LuYAl2O6 (Imm2)

This crystal was modelled from LaYAl2O6 (Imm2; itself made from LaAlO3 by substitution) by replacing La by Lu.

Method
We optimised the atoms and lattice with plane-wave PBE, keeping the symmetry. We then ran the hybrid HSE06 on the result. For comparison we relaxed it with the machine-learned potential MACE-MPA-0+D3(BJ) and r2SCAN.

Computing times, on virtual CPUs of a shared Intel Xeon (Granite Rapids) server
Method | k-points | One run
PBE | 6×6×6 | 60 s on 1 CPU
r2SCAN | 6×6×6 | 64 s on 1 CPU
HSE06 | 4×4×4 | 4.1 min on 1 CPU
MACE-MPA-0+D3(BJ) | n/a | under 1 s on 1 CPU
One run is the wall time to compute the 10-atom cell from scratch, at fixed geometry with those k-points, plus any analysis of its bands, orbitals and charges, which differs between methods.

Structure
Orthorhombic, Imm2 (No. 44), with a = 5.238 Å, b = 7.505 Å, c = 5.250 Å
O 8e (0.253, 0.304, 0.253), 2b (1/2, 0, 0.094), 2a (0, 0, 0.399)
Al 4d (0, 0.250, 0.500)
Y 2b (0, 1/2, 0.015)
Lu 2a (0, 0, 0.979)

Y has 5 O at 2.21 to 2.34 Å; Lu has 5 O at 2.21 to 2.29 Å; Al has 6 O at 1.90 to 1.95 Å.

Stability
At 0 K, PBE finds no imaginary vibration at the zone centre, though MACE-MPA-0+D3(BJ) finds it unstable, with imaginary vibration in a supercell of 80 atoms (down to 136i cm⁻¹).

Properties
Band gap (eV): PBE gives 4.53, HSE06 gives 6.16, r2SCAN gives 5.13
Formation energy (eV/atom): PBE gives −3.240, MACE-MPA-0+D3(BJ) gives −3.566, r2SCAN gives −3.594
Volume per atom (Å³): PBE gives 10.32, MACE-MPA-0+D3(BJ) gives 10.01, r2SCAN gives 10.02
Bulk modulus (GPa): PBE gives 186, MACE-MPA-0+D3(BJ) gives 188, r2SCAN gives 209
Harmonic-mean electron mass (m_e): PBE gives 0.792, r2SCAN gives 0.797
Harmonic-mean hole mass (m_e): PBE gives 1.04

In PBE the gap is direct; the valence edge is mainly O p; the conduction edge is mainly Y d and Lu d.